Computed properties of YSc2Hf3CN5 (Cm)

This crystal was derived from YSc2Hf3N6 (C2/m) by replacing 16.7% of the N by C in an ordered pattern.

The geometry is from r2SCAN (VASP, 520 eV cutoff) under symmetry constraints. Values from PBEsol (VASP) and the machine-learned potential PET-OMAD-S follow a separate relaxation.

Computing times, on virtual CPUs of a shared Intel Xeon server
Method | k-points | One run
r2SCAN (VASP) | 7×7×6 | 3.1 min on 12 CPUs
PBEsol (VASP) | 7×7×6 | 3 min on 6 CPUs
TM (VASP) | 7×7×6 | 31 min on 6 CPUs
PET-OMAD-S | n/a | under 1 s on 1 CPU
One run is the wall time to compute the 12-atom cell from scratch, at fixed geometry with those k-points, plus any analysis of its bands, orbitals and charges, which differs between methods.

The formation energy's elemental references include diamond-cubic C. The density of states is a broadened average over interpolated bands, and can be 20% or more from the value at the Fermi level itself.

The crystal is monoclinic (Cm). Its primitive cell in POSCAR format:
YSc2Hf3CN5
1.0
0.9365 -2.6508 -4.8624
0.9365 -2.6508 4.8624
-5.6571 0.0071 0
C N Sc Y Hf
1 5 2 1 3
Direct
0.2538 0.2538 0.7384
0.7466 0.7466 0.2635
0.9121 0.5716 0.7346
0.0878 0.4283 0.2636
0.4283 0.0878 0.2636
0.5716 0.9121 0.7346
0.6652 0.3328 0.9991
0.3328 0.6652 0.9991
0.9972 0.9972 0.0002
0.4987 0.4987 0.5002
0.8365 0.1693 0.5016
0.1693 0.8365 0.5016

At 0 K, PET-OMAD-S finds no imaginary vibration at the zone centre. Its r2SCAN energy of mixing from YSc2Hf3N6 and YSc2Hf3C6 in the C2/m structure is −71 meV/atom.

Formation energy (eV/atom): r2SCAN gives −1.963, PBEsol gives −1.870, PET-OMAD-S gives −1.859
Volume per atom (Å³): r2SCAN gives 12.15, PBEsol gives 11.90, PET-OMAD-S gives 11.91
Bulk modulus (GPa): PET-OMAD-S gives 220
Density of states within 0.4 eV of E_F (states/eV per atom): r2SCAN gives 0.18, PBEsol gives 0.18

It has no band gap in r2SCAN, and the states at the Fermi level are mainly Hf d and Sc d.